Relaxed structures: W2Mo

Films of W2Mo with (10-10) faces were cut to different thicknesses. Each has the bulk's composition, and bare surfaces. Indices refer to the conventional cell of the ordered crystal (P-3m1). On the cubic axes of the simpler crystal in which Mo and W aren't told apart, (10-10) is of the type {211}. The in-plane lattice was held at the bulk's, and all atoms relaxed.

The (10-10) surface of W2Mo (P-3m1), 3.9 Å film, relaxed in PBEsol (Quantum ESPRESSO):
3
Lattice="2.7232 0 0 0 4.4482 0 0 0 15.5711" pbc="T T F"
W 0.982 0 6.667
Mo 0 2.224 7.786
W 1.741 0 8.904

The (10-10) surface of W2Mo (P-3m1), 7.7 Å film, relaxed in PBEsol (Quantum ESPRESSO):
6
Lattice="2.7232 0 0 0 4.4482 0 0 0 19.4277" pbc="T T F"
W 0.965 0 6.676
Mo 0.026 2.224 7.744
W 1.799 0 9.078
W 0.924 2.224 10.35
Mo 2.697 0 11.684
W 1.758 2.224 12.752

The (10-10) surface of W2Mo (P-3m1), 11.6 Å film, relaxed in PBEsol (Quantum ESPRESSO):
9
Lattice="2.7232 0 0 0 4.4482 0 0 0 23.2843" pbc="T T F"
W 0.954 0 6.673
Mo 0.032 2.224 7.764
W 1.792 0 9.068
W 0.884 2.224 10.346
Mo 0 0 11.642
W 1.839 2.224 12.938
W 0.931 0 14.217
Mo 2.691 2.224 15.52
W 1.769 0 16.611

The (10-10) surface of W2Mo (P-3m1), 15.4 Å film, relaxed in PBEsol (Quantum ESPRESSO):
12
Lattice="2.7232 0 0 0 4.4482 0 0 0 27.1409" pbc="T T F"
W 0.97 0 6.683
Mo 0.034 2.224 7.757
W 1.796 0 9.074
W 0.894 2.224 10.344
Mo 2.72 0 11.663
W 1.832 2.224 12.926
W 0.891 0 14.215
Mo 0.003 2.224 15.478
W 1.83 0 16.797
W 0.927 2.224 18.067
Mo 2.689 0 19.384
W 1.753 2.224 20.458
